Relaxed structures: TlBiS2

One point defect at a time was put into TlBiS2: S vacancy; Tl vacancy. The perfect cell has 28 atoms. Its lattice was held, and the atoms relaxed.

A neutral S vacancy in TlBiS2 (R-3m), 28-atom cell, relaxed in PBEsol (VASP):
{"group": "R3", "cell": {"a": 10.808, "c": 21.704}, "sites": [["Bi", "3a", 0, 0, 0.9997], ["Bi", "9b", 0.0515, 0.8126, 0.666], ["Bi", "9b", 0.1555, 0.444, 0.9995], ["S", "3a", 0, 0, 0.7384], ["S", "9b", 0.0431, 0.8054, 0.4073], ["S", "9b", 0.0527, 0.8077, 0.9284], ["S", "9b", 0.1404, 0.4291, 0.737], ["S", "9b", 0.1413, 0.4246, 0.2617], ["Tl", "3a", 0, 0, 0.5029], ["Tl", "9b", 0.0443, 0.8125, 0.1651], ["Tl", "9b", 0.1432, 0.4285, 0.501]]}

A neutral Tl vacancy in TlBiS2 (R-3m), 28-atom cell, relaxed in PBEsol (VASP):
{"group": "R-3", "cell": {"a": 10.808, "c": 21.704}, "sites": [["Bi", "3b", 0, 0, 0.5], ["Bi", "18f", 0.0435, 0.8069, 0.1663], ["S", "6c", 0, 0, 0.2395], ["S", "18f", 0.0475, 0.8103, 0.4271], ["S", "18f", 0.0502, 0.8078, 0.9051], ["Tl", "18f", 0.0515, 0.8066, 0.6666]]}
